Computed properties of MnPb2 (I4/mcm)

MnPb2 was derived from MnSn2 (I4/mcm) by replacing Sn by Pb.

Method
The geometry is from r2SCAN (our DFT code, 500 eV cutoff) under symmetry constraints. Values from the hybrid HSE06 (our DFT code) and PBEsol (our DFT code) follow a separate relaxation.

Computing times, on virtual CPUs of a shared AMD EPYC server
Method | k-points | One run
r2SCAN (our DFT code) | 9×9×9 | 1.9 min on 1 CPU
r2SCAN (VASP) | 9×9×9 | not given
PBEsol (our DFT code) | 9×9×9 | 64 s on 1 CPU
r2SCAN+SOC (VASP) | 9×9×9 | not given
r2SCAN (our DFT code, second run) | 9×9×9 | 80 s on 1 CPU
HSE06 (our DFT code) | 7×7×7 | 47 s on 12 CPUs
PBEsol+DMFT (w2dynamics) | 8×8×8 | not given
One run is the wall time to compute the 6-atom cell from scratch, at fixed geometry with those k-points, plus any analysis of its bands, orbitals and charges, which differs between methods. DMFT's k-points and times are for primitive cells, which can have fewer atoms, and one run covers its bands and all the iterations of its loop.

r2SCAN tends to overstate a metal's moments. The formation energy's elemental references include antiferromagnetic fcc Mn. HSE06 tends to make a metal's bands too wide and its moments too large, so a GGA is often nearer to measurement. Bulk MnPb2 was computed with parallel spins. At its relaxed geometry under PBEsol, the lower of two antiparallel starts ends about 25 meV per magnetic atom lower, so the moment, gap and stability given are not the ground state's. That test may not hold for r2SCAN, which finds much larger moments.

Structure
The crystal is tetragonal (I4/mcm). Its primitive cell in extended XYZ format, in Å:
6
Lattice="-3.57 3.57 2.9374 3.57 -3.57 2.9374 3.57 3.57 -2.9374" pbc="T T T"
Mn 0 0 4.406
Mn 0 0 1.469
Pb 4.761 1.191 0
Pb -1.191 2.379 2.937
Pb 2.379 1.191 2.937
Pb 1.191 2.379 0

Stability
At 0 K, r2SCAN finds no imaginary vibration at the zone centre. In r2SCAN it is unstable against its elements.

Properties
Formation energy (eV/atom): r2SCAN gives 0.064, HSE06 gives 0.064, PBEsol gives 0.273
Spin moment per atom (μB): r2SCAN gives 1.34, HSE06 gives 1.45, PBEsol gives 1.06
Volume per atom (Å³): r2SCAN gives 24.96, HSE06 gives 25.90, PBEsol gives 22.38
Bulk modulus (GPa): HSE06 gives 44, PBEsol gives 45

It has no band gap in r2SCAN, and the states at the Fermi level are mainly Pb p and Mn d. It has none in HSE06 either. Dynamical mean-field theory (PBEsol+DMFT in w2dynamics; U = 6 eV and J = 0.76 eV on Mn d) describes the paramagnet at 600 K. Such results depend on U and J. The paramagnet is a metal whose carriers scatter strongly off the large moments of Mn, so no mass enhancement is given. It has unscreened d moments of up to 3.6 μB.